Relaxed structures: NbNiAl2

In NbNiAl2, every Ni atom was replaced by Co, Ir or Pt. Each began in the structure of NbNiAl2, and the atoms and the lattice relaxed within its symmetry.

NbPtAl2 (I-4m2), held on the lattice of NbNiAl2, relaxed in PBEsol (VASP):
{"group": "I-4m2", "cell": {"a": 3.773, "c": 8.091}, "sites": [["Al", "2b", 0, 0, 0.5], ["Al", "2c", 0, 0.5, 0.25], ["Nb", "2a", 0, 0, 0], ["Pt", "2d", 0, 0.5, 0.75]]}
